Relaxed structures: CuInAl

Films of CuInAl with (110) faces were cut to different thicknesses. Each has the bulk's composition, and bare surfaces. The in-plane lattice was held at the bulk's, and all atoms relaxed.

The (110) surface of CuInAl (F-43m), 4.3 Å film, relaxed in PBE (VASP):
6
Lattice="6.0956 0 0 0 4.3102 0 0 0 15.1551" pbc="T T F"
In 1.487 0 6.299
Cu 3.151 2.155 6.534
Al 4.505 0 6.725
Al 1.457 2.155 8.43
Cu 0.104 0 8.621
In 4.535 2.155 8.856

The (110) surface of CuInAl (F-43m), 6.5 Å film, relaxed in PBE (VASP):
9
Lattice="6.0956 0 0 0 4.3102 0 0 0 17.3103" pbc="T T F"
In 1.434 0 6.298
Cu 3.074 2.155 6.521
Al 4.522 0 6.605
Cu 0.103 0 8.655
Al 1.586 2.155 8.655
In 4.634 2.155 8.655
Al 4.522 0 10.705
Cu 3.074 2.155 10.79
In 1.434 0 11.012

The (110) surface of CuInAl (F-43m), 8.6 Å film, relaxed in PBE (VASP):
12
Lattice="6.0956 0 0 0 4.3102 0 0 0 19.4654" pbc="T T F"
In 1.371 0 6.193
Cu 3.059 2.155 6.51
Al 4.534 0 6.57
Al 1.567 2.155 8.585
Cu 0.082 0 8.654
In 4.627 2.155 8.651
In 1.579 0 10.814
Cu 3.129 2.155 10.811
Al 4.615 0 10.881
Al 1.486 2.155 12.896
Cu 0.011 0 12.955
In 4.419 2.155 13.273

The (110) surface of CuInAl (F-43m), 10.8 Å film, relaxed in PBE (VASP):
15
Lattice="6.0956 0 0 0 4.3102 0 0 0 21.6206" pbc="T T F"
In 1.397 0 6.278
Cu 3.054 2.155 6.509
Al 4.492 0 6.588
Al 1.564 2.155 8.603
In 4.612 2.155 8.641
Cu 0.061 0 8.654
In 1.578 0 10.81
Al 4.589 0 10.81
Cu 3.093 2.155 10.81
Cu 0.061 0 12.967
Al 1.564 2.155 13.018
In 4.612 2.155 12.98
Al 4.492 0 15.032
Cu 3.054 2.155 15.111
In 1.397 0 15.343
